Relaxed structures: TiTa6

Biaxial strain was applied to TiTa6 in the (0001) plane. Positive strain is tensile. Indices refer to the conventional cell of the ordered crystal (R-3). On the cubic axes of the simpler crystal in which Ti and Ta aren't told apart, (0001) is of the type {111}. The atoms and the rest of the lattice relaxed, so that the only stress is the imposed one.

TiTa6 (R-3), +0.75% biaxial strain in the (0001) plane, relaxed in PBEsol (VASP):
{"group": "R-3", "cell": {"a": 12.352, "c": 2.797}, "sites": [["Ta", "18f", 0.0475, 0.8102, 0.6624], ["Ti", "3a", 0, 0, 0]]}

TiTa6 (R-3), +1.5% biaxial strain in the (0001) plane, relaxed in PBEsol (VASP):
{"group": "R-3", "cell": {"a": 12.444, "c": 2.775}, "sites": [["Ta", "18f", 0.0476, 0.8104, 0.6621], ["Ti", "3a", 0, 0, 0]]}

TiTa6 (R-3), +2.25% biaxial strain in the (0001) plane, relaxed in PBEsol (VASP):
{"group": "R-3", "cell": {"a": 12.535, "c": 2.755}, "sites": [["Ta", "18f", 0.0477, 0.8104, 0.6619], ["Ti", "3a", 0, 0, 0]]}

TiTa6 (R-3), +2.25% biaxial strain in the (0001) plane, other dimensions held, relaxed in PBEsol (VASP):
{"group": "R-3", "cell": {"a": 12.535, "c": 2.82}, "sites": [["Ta", "18f", 0.0477, 0.8099, 0.6616], ["Ti", "3a", 0, 0, 0]]}
